Relaxed structures: Sc3InN4

In Sc3InN4, one In atom in 4 was replaced by Al, Sn or Hg. All runs used one cell of 32 atoms, in which the atoms and the lattice relaxed.

Sc3InN4 (I4/mmm), relaxed in PBE (VASP):
{"group": "I4/mmm", "cell": {"a": 4.564, "c": 9.164}, "sites": [["In", "2a", 0, 0, 0], ["N", "4c", 0, 0.5, 0], ["N", "4e", 0, 0, 0.2596], ["Sc", "2b", 0, 0, 0.5], ["Sc", "4d", 0, 0.5, 0.25]]}

Al substituting for In in Sc3InN4 (I4/mmm), 1 in 4, relaxed in PBE (VASP):
{"group": "I4/mmm", "cell": {"a": 6.41, "c": 18.165}, "sites": [["Al", "2a", 0, 0, 0], ["In", "2b", 0, 0, 0.5], ["In", "4d", 0, 0.5, 0.25], ["N", "4e", 0, 0, 0.1239], ["N", "4e", 0, 0, 0.3726], ["N", "8f", 0.25, 0.25, 0.25], ["N", "8g", 0, 0.5, 0.1201], ["N", "8h", 0.2358, 0.2358, 0], ["Sc", "4c", 0, 0.5, 0], ["Sc", "4e", 0, 0, 0.2502], ["Sc", "16m", 0.2479, 0.2479, 0.1234]]}

Sn substituting for In in Sc3InN4 (I4/mmm), 1 in 4, relaxed in PBE (VASP):
{"group": "I4/mmm", "cell": {"a": 6.454, "c": 18.303}, "sites": [["In", "2b", 0, 0, 0.5], ["In", "4d", 0, 0.5, 0.25], ["N", "4e", 0, 0, 0.1275], ["N", "4e", 0, 0, 0.3707], ["N", "8f", 0.25, 0.25, 0.25], ["N", "8g", 0, 0.5, 0.1204], ["N", "8h", 0.245, 0.245, 0], ["Sc", "4c", 0, 0.5, 0], ["Sc", "4e", 0, 0, 0.2499], ["Sc", "16m", 0.2493, 0.2493, 0.3741], ["Sn", "2a", 0, 0, 0]]}

Hg substituting for In in Sc3InN4 (I4/mmm), 1 in 4, spin-polarized, relaxed in PBE (VASP):
{"group": "I4/mmm", "cell": {"a": 6.448, "c": 18.494}, "sites": [["Hg", "2a", 0, 0, 0], ["In", "2b", 0, 0, 0.5], ["In", "4d", 0, 0.5, 0.25], ["N", "4e", 0, 0, 0.1347], ["N", "4e", 0, 0, 0.3696], ["N", "8f", 0.25, 0.25, 0.25], ["N", "8g", 0, 0.5, 0.1199], ["N", "8h", 0.2437, 0.2437, 0.5], ["Sc", "4c", 0, 0.5, 0], ["Sc", "4e", 0, 0, 0.2511], ["Sc", "16m", 0.2489, 0.2489, 0.1252]]}
